Relaxed structures: Hf2PdGe2

In Hf2PdGe2, one Ge atom in 12 was replaced by Al, As or In. All runs used one cell of 30 atoms, in which the atoms and the lattice relaxed.

Hf2PdGe2 (P4/mbm), relaxed in r2SCAN+D3(BJ):
{"group": "P4/mbm", "cell": {"a": 6.562, "c": 3.982}, "sites": [["Ge", "4h", 0.1318, 0.3682, 0.5], ["Hf", "4g", 0.1733, 0.6733, 0], ["Pd", "2b", 0, 0, 0.5]]}

Hf2PdGe2 (P4/mbm), relaxed in HSE06:
{"group": "P4/mbm", "cell": {"a": 6.588, "c": 4.017}, "sites": [["Ge", "4h", 0.1318, 0.3682, 0.5], ["Hf", "4g", 0.1732, 0.6732, 0], ["Pd", "2b", 0, 0, 0.5]]}

Al substituting for Ge in Hf2PdGe2 (P4/mbm), 1 in 12, relaxed in r2SCAN:
{"group": "Amm2", "cell": {"a": 12.128, "b": 9.275, "c": 9.291}, "sites": [["Al", "2a", 0, 0, 0.864], ["Ge", "2a", 0, 0, 0.1288], ["Ge", "4c", 0.333, 0, 0.1334], ["Ge", "4c", 0.3342, 0, 0.8683], ["Ge", "4d", 0, 0.1334, 0.504], ["Ge", "8f", 0.3335, 0.1326, 0.4985], ["Hf", "2b", 0.5, 0, 0.3269], ["Hf", "2b", 0.5, 0, 0.6719], ["Hf", "4c", 0.1645, 0, 0.3276], ["Hf", "4c", 0.1696, 0, 0.6717], ["Hf", "4e", 0.5, 0.1726, 0.0001], ["Hf", "8f", 0.1669, 0.1719, 0], ["Pd", "4d", 0, 0.2478, 0.754], ["Pd", "8f", 0.3354, 0.2495, 0.749]]}

Al substituting for Ge in Hf2PdGe2 (P4/mbm), 1 in 12, relaxed in PBEsol:
{"group": "Amm2", "cell": {"a": 12.117, "b": 9.194, "c": 9.212}, "sites": [["Al", "2a", 0, 0, 0.8626], ["Ge", "2a", 0, 0, 0.1296], ["Ge", "4c", 0.3332, 0, 0.1346], ["Ge", "4c", 0.3342, 0, 0.8673], ["Ge", "4d", 0, 0.1346, 0.5041], ["Ge", "8f", 0.3335, 0.1337, 0.4985], ["Hf", "2b", 0.5, 0, 0.3277], ["Hf", "2b", 0.5, 0, 0.671], ["Hf", "4c", 0.1647, 0, 0.3284], ["Hf", "4c", 0.1697, 0, 0.6705], ["Hf", "4e", 0.5, 0.1717, 0.0001], ["Hf", "8f", 0.1671, 0.1709, 0.0004], ["Pd", "4d", 0, 0.2495, 0.7537], ["Pd", "8f", 0.3351, 0.2494, 0.7491]]}

Al substituting for Ge in Hf2PdGe2 (P4/mbm), 1 in 12, relaxed in r2SCAN+D3(BJ):
{"group": "Amm2", "cell": {"a": 12.076, "b": 9.229, "c": 9.245}, "sites": [["Al", "2a", 0, 0, 0.8639], ["Ge", "2a", 0, 0, 0.1288], ["Ge", "4c", 0.3331, 0, 0.1334], ["Ge", "4c", 0.3342, 0, 0.8684], ["Ge", "4d", 0, 0.1334, 0.5039], ["Ge", "8f", 0.3335, 0.1326, 0.4985], ["Hf", "2b", 0.5, 0, 0.3269], ["Hf", "2b", 0.5, 0, 0.6719], ["Hf", "4c", 0.1646, 0, 0.3276], ["Hf", "4c", 0.1696, 0, 0.6717], ["Hf", "4e", 0.5, 0.1726, 0.0001], ["Hf", "8f", 0.1669, 0.1718, 0.0001], ["Pd", "4d", 0, 0.2482, 0.7539], ["Pd", "8f", 0.3352, 0.2495, 0.749]]}

Al substituting for Ge in Hf2PdGe2 (P4/mbm), 1 in 12, relaxed in HSE06:
{"group": "Amm2", "cell": {"a": 12.179, "b": 9.27, "c": 9.284}, "sites": [["Al", "2a", 0, 0, 0.8629], ["Ge", "2a", 0, 0, 0.1286], ["Ge", "4c", 0.3331, 0, 0.1334], ["Ge", "4c", 0.3343, 0, 0.8685], ["Ge", "4d", 0, 0.1333, 0.5046], ["Ge", "8f", 0.3335, 0.1326, 0.4984], ["Hf", "2b", 0.5, 0, 0.3268], ["Hf", "2b", 0.5, 0, 0.6718], ["Hf", "4c", 0.1645, 0, 0.3276], ["Hf", "4c", 0.1699, 0, 0.6715], ["Hf", "4e", 0.5, 0.1725, 0.0001], ["Hf", "8f", 0.1669, 0.1717, 0.0002], ["Pd", "4d", 0, 0.2488, 0.7542], ["Pd", "8f", 0.3353, 0.2495, 0.7489]]}

As substituting for Ge in Hf2PdGe2 (P4/mbm), 1 in 12, relaxed in r2SCAN:
{"group": "Amm2", "cell": {"a": 11.943, "b": 9.361, "c": 9.331}, "sites": [["As", "2a", 0, 0, 0.8691], ["Ge", "2a", 0, 0, 0.1349], ["Ge", "4c", 0.3327, 0, 0.8679], ["Ge", "4c", 0.3337, 0, 0.131], ["Ge", "4d", 0, 0.1313, 0.4981], ["Ge", "8f", 0.3334, 0.1315, 0.5008], ["Hf", "2b", 0.5, 0, 0.3267], ["Hf", "2b", 0.5, 0, 0.6742], ["Hf", "4c", 0.1652, 0, 0.6737], ["Hf", "4c", 0.1682, 0, 0.3262], ["Hf", "4e", 0.5, 0.1737, 0.9999], ["Hf", "8f", 0.1668, 0.1744, 0.0005], ["Pd", "4d", 0, 0.2466, 0.2473], ["Pd", "8f", 0.3327, 0.2498, 0.2505]]}

As substituting for Ge in Hf2PdGe2 (P4/mbm), 1 in 12, relaxed in PBEsol:
{"group": "Amm2", "cell": {"a": 11.905, "b": 9.286, "c": 9.26}, "sites": [["As", "2a", 0, 0, 0.8685], ["Ge", "2a", 0, 0, 0.1359], ["Ge", "4c", 0.3328, 0, 0.867], ["Ge", "4c", 0.3337, 0, 0.1318], ["Ge", "4d", 0, 0.1321, 0.498], ["Ge", "8f", 0.3333, 0.1324, 0.5007], ["Hf", "2b", 0.5, 0, 0.3274], ["Hf", "2b", 0.5, 0, 0.6734], ["Hf", "4c", 0.1652, 0, 0.6732], ["Hf", "4c", 0.1681, 0, 0.3268], ["Hf", "4e", 0.5, 0.1731, 0.9999], ["Hf", "8f", 0.1666, 0.1736, 0.0003], ["Pd", "4d", 0, 0.2478, 0.2476], ["Pd", "8f", 0.3327, 0.2498, 0.2504]]}

As substituting for Ge in Hf2PdGe2 (P4/mbm), 1 in 12, relaxed in r2SCAN+D3(BJ):
{"group": "Amm2", "cell": {"a": 11.885, "b": 9.315, "c": 9.288}, "sites": [["As", "2a", 0, 0, 0.8692], ["Ge", "2a", 0, 0, 0.1349], ["Ge", "4c", 0.3327, 0, 0.8679], ["Ge", "4c", 0.3337, 0, 0.131], ["Ge", "4d", 0, 0.1313, 0.4981], ["Ge", "8f", 0.3333, 0.1315, 0.5007], ["Hf", "2b", 0.5, 0, 0.3268], ["Hf", "2b", 0.5, 0, 0.6741], ["Hf", "4c", 0.1653, 0, 0.6735], ["Hf", "4c", 0.1681, 0, 0.3263], ["Hf", "4e", 0.5, 0.1736, 0.9999], ["Hf", "8f", 0.1667, 0.1743, 0.0005], ["Pd", "4d", 0, 0.247, 0.2475], ["Pd", "8f", 0.3326, 0.2497, 0.2504]]}

As substituting for Ge in Hf2PdGe2 (P4/mbm), 1 in 12, relaxed in HSE06:
{"group": "Amm2", "cell": {"a": 11.985, "b": 9.359, "c": 9.321}, "sites": [["As", "2a", 0, 0, 0.8696], ["Ge", "2a", 0, 0, 0.1349], ["Ge", "4c", 0.3327, 0, 0.8678], ["Ge", "4c", 0.3337, 0, 0.131], ["Ge", "4d", 0, 0.1312, 0.4979], ["Ge", "8f", 0.3333, 0.1315, 0.5008], ["Hf", "2b", 0.5, 0, 0.3268], ["Hf", "2b", 0.5, 0, 0.6741], ["Hf", "4c", 0.165, 0, 0.6739], ["Hf", "4c", 0.1682, 0, 0.3262], ["Hf", "4e", 0.5, 0.1738, 0.9998], ["Hf", "8f", 0.1667, 0.1745, 0.0003], ["Pd", "4d", 0, 0.2471, 0.2475], ["Pd", "8f", 0.3327, 0.2498, 0.2504]]}

In substituting for Ge in Hf2PdGe2 (P4/mbm), 1 in 12, relaxed in r2SCAN:
{"group": "Amm2", "cell": {"a": 12.154, "b": 9.33, "c": 9.35}, "sites": [["Ge", "2a", 0, 0, 0.1335], ["Ge", "4c", 0.3341, 0, 0.1335], ["Ge", "4c", 0.3343, 0, 0.869], ["Ge", "4d", 0, 0.134, 0.5056], ["Ge", "8f", 0.3364, 0.1324, 0.4973], ["Hf", "2b", 0.5, 0, 0.3255], ["Hf", "2b", 0.5, 0, 0.6733], ["Hf", "4c", 0.1668, 0, 0.328], ["Hf", "4c", 0.1756, 0, 0.6657], ["Hf", "4e", 0.5, 0.172, 0.9998], ["Hf", "8f", 0.1704, 0.1741, 0.0044], ["In", "2a", 0, 0, 0.8588], ["Pd", "4d", 0, 0.2381, 0.2514], ["Pd", "8f", 0.336, 0.2493, 0.749]]}

In substituting for Ge in Hf2PdGe2 (P4/mbm), 1 in 12, relaxed in PBEsol:
{"group": "Amm2", "cell": {"a": 12.13, "b": 9.256, "c": 9.269}, "sites": [["Ge", "2a", 0, 0, 0.1342], ["Ge", "4c", 0.3342, 0, 0.1345], ["Ge", "4c", 0.3343, 0, 0.8678], ["Ge", "4d", 0, 0.135, 0.5053], ["Ge", "8f", 0.3364, 0.1334, 0.4974], ["Hf", "2b", 0.5, 0, 0.3263], ["Hf", "2b", 0.5, 0, 0.6725], ["Hf", "4c", 0.167, 0, 0.3287], ["Hf", "4c", 0.1752, 0, 0.665], ["Hf", "4e", 0.5, 0.1714, 0.9999], ["Hf", "8f", 0.1705, 0.1734, 0.0044], ["In", "2a", 0, 0, 0.8587], ["Pd", "4d", 0, 0.2384, 0.2509], ["Pd", "8f", 0.3358, 0.2493, 0.7491]]}

In substituting for Ge in Hf2PdGe2 (P4/mbm), 1 in 12, relaxed in r2SCAN+D3(BJ):
{"group": "Amm2", "cell": {"a": 12.099, "b": 9.286, "c": 9.303}, "sites": [["Ge", "2a", 0, 0, 0.1337], ["Ge", "4c", 0.3341, 0, 0.1335], ["Ge", "4c", 0.3343, 0, 0.8689], ["Ge", "4d", 0, 0.1339, 0.5055], ["Ge", "8f", 0.3364, 0.1324, 0.4974], ["Hf", "2b", 0.5, 0, 0.3256], ["Hf", "2b", 0.5, 0, 0.6732], ["Hf", "4c", 0.167, 0, 0.3281], ["Hf", "4c", 0.1754, 0, 0.6658], ["Hf", "4e", 0.5, 0.172, 0.9999], ["Hf", "8f", 0.1705, 0.1741, 0.0043], ["In", "2a", 0, 0, 0.8591], ["Pd", "4d", 0, 0.2384, 0.2512], ["Pd", "8f", 0.3358, 0.2493, 0.7491]]}

In substituting for Ge in Hf2PdGe2 (P4/mbm), 1 in 12, relaxed in HSE06:
{"group": "Amm2", "cell": {"a": 12.209, "b": 9.324, "c": 9.34}, "sites": [["Ge", "2a", 0, 0, 0.1336], ["Ge", "4c", 0.3341, 0, 0.1335], ["Ge", "4c", 0.3344, 0, 0.8691], ["Ge", "4d", 0, 0.1338, 0.5057], ["Ge", "8f", 0.3363, 0.1323, 0.4974], ["Hf", "2b", 0.5, 0, 0.3258], ["Hf", "2b", 0.5, 0, 0.673], ["Hf", "4c", 0.1667, 0, 0.3279], ["Hf", "4c", 0.1754, 0, 0.666], ["Hf", "4e", 0.5, 0.1721, 0.9999], ["Hf", "8f", 0.1702, 0.1738, 0.0043], ["In", "2a", 0, 0, 0.8587], ["Pd", "4d", 0, 0.2379, 0.2511], ["Pd", "8f", 0.3361, 0.2493, 0.749]]}
